Relaxed structures: AlNbCSi

One point defect at a time was put into AlNbCSi: Si vacancy; Al-on-Si antisite; Si-on-Al antisite. The perfect cell has 28 atoms. Its lattice was held, and the atoms relaxed.

AlNbCSi (R3m), relaxed in PBEsol (GPAW):
{"group": "R3m", "cell": {"a": 3.029, "c": 19.77}, "sites": [["Al", "3a", 0, 0, 0.0257], ["C", "3a", 0, 0, 0.7447], ["Nb", "3a", 0, 0, 0.4793], ["Si", "3a", 0, 0, 0.2503]]}

A neutral Si vacancy in AlNbCSi (R3m), 28-atom cell, relaxed in PBEsol (GPAW):
{"group": "R3", "cell": {"a": 8.013, "c": 19.77}, "sites": [["Al", "3a", 0, 0, 0.1186], ["Al", "9b", 0.0461, 0.8067, 0.783], ["Al", "9b", 0.1433, 0.4293, 0.1177], ["C", "3a", 0, 0, 0.3977], ["C", "9b", 0.0482, 0.8103, 0.0649], ["C", "9b", 0.1428, 0.4306, 0.3974], ["Nb", "3a", 0, 0, 0.6595], ["Nb", "9b", 0.0438, 0.8066, 0.3302], ["Nb", "9b", 0.1408, 0.4256, 0.6654], ["Si", "9b", 0.0588, 0.8013, 0.5588], ["Si", "9b", 0.1262, 0.4185, 0.8932]]}

A neutral Al-on-Si antisite in AlNbCSi (R3m), 28-atom cell, relaxed in PBEsol (GPAW):
{"group": "R3", "cell": {"a": 8.013, "c": 19.77}, "sites": [["Al", "3a", 0, 0, 0.1184], ["Al", "3a", 0, 0, 0.8912], ["Al", "9b", 0.0474, 0.8096, 0.7827], ["Al", "9b", 0.1433, 0.43, 0.1173], ["C", "3a", 0, 0, 0.3977], ["C", "9b", 0.0483, 0.81, 0.0655], ["C", "9b", 0.1435, 0.4283, 0.3972], ["Nb", "3a", 0, 0, 0.6624], ["Nb", "9b", 0.0453, 0.8084, 0.3296], ["Nb", "9b", 0.1414, 0.4265, 0.6654], ["Si", "9b", 0.0539, 0.8084, 0.5595], ["Si", "9b", 0.1338, 0.4218, 0.8929]]}

A neutral Si-on-Al antisite in AlNbCSi (R3m), 28-atom cell, relaxed in PBEsol (GPAW):
{"group": "R3", "cell": {"a": 8.013, "c": 19.77}, "sites": [["Al", "9b", 0.0483, 0.8117, 0.6414], ["Al", "9b", 0.1418, 0.4297, 0.9749], ["C", "3a", 0, 0, 0.2557], ["C", "9b", 0.0461, 0.815, 0.9245], ["C", "9b", 0.1439, 0.4282, 0.255], ["Nb", "3a", 0, 0, 0.5198], ["Nb", "9b", 0.0451, 0.8078, 0.1874], ["Nb", "9b", 0.1419, 0.4271, 0.5201], ["Si", "3a", 0, 0, 0.7498], ["Si", "3a", 0, 0, 0.9691], ["Si", "9b", 0.0474, 0.8073, 0.4161], ["Si", "9b", 0.1419, 0.4314, 0.749]]}
